Hexagonal Nb6FeSn2 from first principles

This crystal was derived from Zr6FeBi2 (P-62m) by replacing Zr by Nb, then replacing Bi by Sn.

The geometry is from r2SCAN (our DFT code, 500 eV cutoff) under symmetry constraints. Values from the hybrid HSE06 (our DFT code), PBEsol (our DFT code) and the machine-learned potential PET-OMat-S follow a separate relaxation.

Computing times, on virtual CPUs of a shared AMD EPYC server
Method | k-points | One run
r2SCAN (our DFT code) | 5×5×9 | 57 s on 1 CPU
r2SCAN (VASP) | 5×5×9 | not given
PBEsol (our DFT code) | 5×5×9 | 34 s on 1 CPU
OFR2 (VASP) | 5×5×9 | not given
r2SCAN+rVV10 (our DFT code) | 5×5×9 | 48 s on 1 CPU
HSE06 (our DFT code) | 5×5×9 | 1.8 min on 6 CPUs
PET-OMat-S | n/a | under 1 s on 1 CPU
One run is the wall time to compute the 9-atom cell from scratch, at fixed geometry with those k-points, plus any analysis of its bands, orbitals and charges, which differs between methods.

The properties listed below are for a state with no moment on Fe. HSE06 tends to make a metal's bands too wide and its moments too large, so a GGA is often nearer to measurement. The density of states is a broadened average over interpolated bands, and can be 20% or more from the value at the Fermi level itself.

The crystal is hexagonal (P-62m). Its primitive cell in extended XYZ format, in Å:
9
Lattice="0 -6.4493 3.7235 0 6.4493 3.7235 -3.4083 0 0" pbc="T T T"
Fe 0 0 0
Nb 0 3.931 2.27
Nb 0 -3.931 2.27
Nb 0 0 2.907
Nb -1.704 1.561 0.901
Nb -1.704 -1.561 0.901
Nb -1.704 0 5.644
Sn -1.704 -2.15 3.724
Sn -1.704 2.15 3.724

Method | Formation energy (eV/atom) | Volume per atom (Å³) | Density of states at E_F (states/eV per atom)
r2SCAN | −0.067 | 18.19 | 0.70
HSE06 | −0.003 | 17.92 | 0.50
PBEsol | −0.129 | 17.78 | 0.78
PET-OMat-S | −0.079 | 18.51 | n/a

It has no band gap in r2SCAN, and the states at the Fermi level are mainly Nb d. It has none in HSE06 either.

At 0 K, PET-OMat-S finds it unstable, with imaginary vibration at the zone centre (down to 75i cm⁻¹).